La3SeS2 (P-3m1)

La3SeS2 was built from Y3SeS2 (P-3m1) by replacing Y by La.

The geometry is from r2SCAN (our DFT code, 500 eV cutoff) under symmetry constraints. Values from the hybrid HSE06 (our DFT code) follow a separate relaxation.

Computing times, on virtual CPUs of a shared AMD EPYC server
Method | k-points | One run
r2SCAN (our DFT code) | 11×11×4 | 54 s on 1 CPU
r2SCAN+SOC (our DFT code) | 11×11×4 | 1.9 min on 1 CPU
HSE06 (our DFT code) | 9×9×3 | 56 s on 4 CPUs
HISS (our DFT code) | 9×9×3 | 62 s on 4 CPUs
One run is the wall time to compute the 6-atom cell from scratch, at fixed geometry with those k-points, plus any analysis of its bands, orbitals and charges, which differs between methods.

The formation energy's elemental references include the S8 molecule. The plasma energy is the unscreened one, from the bands' slopes on the Fermi surface, which was sampled on a fine grid of its own, and not on the k-mesh. It is not the plasmon's energy, which is shifted by transitions between bands. Among metals that have been measured, Drude fits to optical data mostly come within 10% of such values for simple and noble metals. They are up to about 40% lower for transition metals and their compounds, and lower still for strongly correlated ones. The mean over directions is a root mean square. The resistivity is only the part that phonons cause in a perfect, ordered crystal, by the Boltzmann equation with harmonic phonons and no thermal expansion. In tests, half of 74 compounds measured 1.1 to 2 times r2SCAN's value, or 1.2 to 2.1 times PBEsol's, in part from their defects. A quarter measured more, carbides often several times as much, and a few about a third less than was computed. The mean over directions is the inverse of the mean conductivity, and is near a polycrystal's value. HSE06 tends to make a metal's bands too wide and its moments too large, so a GGA is often nearer to measurement.

Property | r2SCAN | HSE06
Formation energy (eV/atom) | −2.388 | −2.308
Volume per atom (Å³) | 26.49 | 26.08
Resistivity from phonons at 300 K (mean over directions), in μΩ cm | 25.3 | n/a
Drude plasma energy (mean over directions), in eV | 4.74 | n/a

It has no band gap in r2SCAN. It has none in HSE06 or HISS either. GAM in the program VASP disagrees on the formation energy, giving −1.707 eV/atom.

At 0 K, r2SCAN finds no imaginary vibration in a supercell of 192 atoms.

data_La3SeS2
_symmetry_space_group_name_H-M 'P-3m1'
_symmetry_Int_Tables_number 164
_cell_length_a 4.215
_cell_length_b 4.215
_cell_length_c 10.328
_cell_angle_alpha 90
_cell_angle_beta 90
_cell_angle_gamma 120
loop_
_atom_site_label
_atom_site_fract_x
_atom_site_fract_y
_atom_site_fract_z
S1 0.6667 0.3333 0.1623
Se1 0 0 0.5
La1 0 0 0
La2 0.3333 0.6667 0.3212